Relaxed structures from a DFT study of Y on Mo's site in MoSe2 (P63/mmc)

They can include metastable forms and reference structures, such as a clean host or a free molecule. Learned potentials proposed many of the starting structures, and made any amorphous part.

A periodic cell (Mo17Se36Y, charge -1), relaxed in DD-RSH-CAM:
54
Lattice="9.916 0 0 4.958 8.5875 0 0 0 13.0926" pbc="T T T"
Se 1.814 0.857 1.569
Se 4.949 0.949 1.622
Se 8.088 0.854 1.554
Se 3.312 3.824 1.649
Se 9.912 4.006 1.575
Se 8.291 6.693 1.602
Se 11.551 6.677 1.617
Se 6.632 3.815 1.653
Se 4.963 6.709 1.654
Mo 3.35 1.894 3.269
Mo 6.54 1.884 3.271
Y 9.895 1.889 3.268
Mo 4.971 4.783 3.27
Mo 11.576 4.823 3.271
Mo 8.263 4.864 3.271
Mo 6.696 7.584 3.268
Mo 9.91 7.628 3.27
Mo 13.154 7.582 3.269
Se 4.949 0.947 4.918
Se 3.313 3.823 4.891
Se 6.632 3.814 4.888
Se 4.965 6.71 4.885
Se 8.29 6.693 4.938
Se 11.553 6.677 4.923
Se 1.814 0.856 4.966
Se 8.09 0.853 4.984
Se 9.912 4.003 4.967
Se 3.307 1.909 8.178
Se 6.61 1.909 8.178
Se 9.917 1.908 8.177
Se 4.959 4.771 8.177
Se 8.263 4.771 8.179
Se 11.57 4.771 8.177
Se 6.611 7.633 8.18
Se 9.918 7.636 8.179
Se 13.222 7.633 8.178
Mo 1.658 0.959 9.817
Mo 4.962 0.96 9.816
Mo 8.267 0.958 9.816
Mo 3.311 3.821 9.816
Mo 6.614 3.821 9.816
Mo 9.921 3.821 9.815
Mo 4.962 6.682 9.816
Mo 8.268 6.683 9.816
Mo 11.574 6.683 9.816
Se 3.306 1.909 11.455
Se 6.61 1.909 11.454
Se 9.916 1.909 11.455
Se 4.959 4.771 11.455
Se 8.263 4.771 11.452
Se 11.57 4.772 11.453
Se 6.611 7.633 11.453
Se 9.918 7.635 11.453
Se 13.222 7.633 11.454

A periodic cell (Mo17Se36Y, charge +1, net moment 2 μB), relaxed in DD-RSH-CAM:
54
Lattice="9.916 0 0 4.958 8.5875 0 0 0 13.0926" pbc="T T T"
Se 1.822 0.852 1.556
Se 4.964 0.933 1.598
Se 8.109 0.862 1.553
Se 9.914 4.02 1.554
Se 8.289 6.697 1.593
Se 11.554 6.697 1.596
Se 3.288 3.807 1.658
Se 6.63 3.809 1.659
Se 4.961 6.697 1.661
Mo 3.379 1.854 3.273
Mo 6.53 1.857 3.27
Y 9.912 1.907 3.271
Mo 4.952 4.765 3.272
Mo 8.263 4.872 3.271
Mo 11.56 4.865 3.271
Mo 6.697 7.582 3.273
Mo 9.917 7.635 3.272
Mo 13.136 7.586 3.274
Se 4.963 0.937 4.945
Se 3.287 3.81 4.885
Se 6.629 3.812 4.883
Se 4.96 6.699 4.883
Se 8.289 6.698 4.95
Se 11.551 6.699 4.947
Se 1.817 0.856 4.989
Se 8.109 0.866 4.99
Se 9.913 4.024 4.986
Se 3.306 1.905 8.182
Se 6.611 1.906 8.181
Se 9.917 1.906 8.18
Se 4.958 4.769 8.18
Se 8.263 4.769 8.181
Se 11.57 4.769 8.18
Se 6.611 7.633 8.183
Se 9.916 7.633 8.182
Se 13.222 7.633 8.181
Mo 1.659 0.96 9.816
Mo 4.964 0.959 9.815
Mo 8.268 0.959 9.814
Mo 3.31 3.821 9.814
Mo 6.615 3.821 9.814
Mo 9.922 3.822 9.812
Mo 4.963 6.683 9.814
Mo 8.268 6.684 9.814
Mo 11.574 6.684 9.813
Se 3.305 1.91 11.449
Se 6.61 1.909 11.448
Se 9.915 1.911 11.449
Se 4.957 4.771 11.448
Se 8.264 4.772 11.445
Se 11.567 4.773 11.447
Se 6.609 7.634 11.447
Se 9.916 7.634 11.446
Se 13.22 7.634 11.447

A periodic cell (Mo17Se36Y, net moment 1 μB), relaxed in DD-RSH-CAM:
54
Lattice="9.916 0 0 4.958 8.5875 0 0 0 13.0926" pbc="T T T"
Se 1.828 0.849 1.553
Se 4.964 0.937 1.596
Se 8.11 0.867 1.553
Se 9.907 4.018 1.557
Se 8.292 6.694 1.582
Se 11.548 6.697 1.597
Se 3.283 3.808 1.658
Se 6.624 3.817 1.653
Se 4.961 6.704 1.658
Mo 3.385 1.855 3.27
Mo 6.534 1.869 3.27
Y 9.922 1.901 3.27
Mo 4.954 4.773 3.27
Mo 8.253 4.875 3.271
Mo 11.553 4.865 3.27
Mo 6.711 7.568 3.269
Mo 9.911 7.633 3.27
Mo 13.138 7.59 3.27
Se 4.965 0.935 4.944
Se 3.284 3.807 4.882
Se 6.624 3.815 4.887
Se 4.962 6.704 4.882
Se 11.549 6.695 4.942
Se 1.83 0.848 4.986
Se 8.111 0.865 4.987
Se 9.908 4.015 4.984
Se 8.292 6.694 4.958
Se 3.306 1.909 8.18
Se 6.611 1.909 8.18
Se 9.917 1.908 8.178
Se 4.957 4.771 8.177
Se 8.262 4.77 8.18
Se 11.57 4.771 8.179
Se 6.61 7.633 8.182
Se 9.917 7.635 8.181
Se 13.222 7.634 8.18
Mo 1.657 0.959 9.816
Mo 4.963 0.96 9.816
Mo 8.268 0.959 9.816
Mo 3.31 3.821 9.816
Mo 6.612 3.821 9.816
Mo 9.92 3.821 9.815
Mo 4.961 6.681 9.816
Mo 8.267 6.683 9.816
Mo 11.574 6.683 9.816
Se 8.262 4.771 11.45
Se 3.306 1.91 11.453
Se 6.611 1.91 11.452
Se 9.916 1.909 11.454
Se 4.957 4.771 11.454
Se 11.569 4.772 11.451
Se 6.609 7.632 11.451
Se 9.918 7.634 11.45
Se 13.222 7.633 11.451
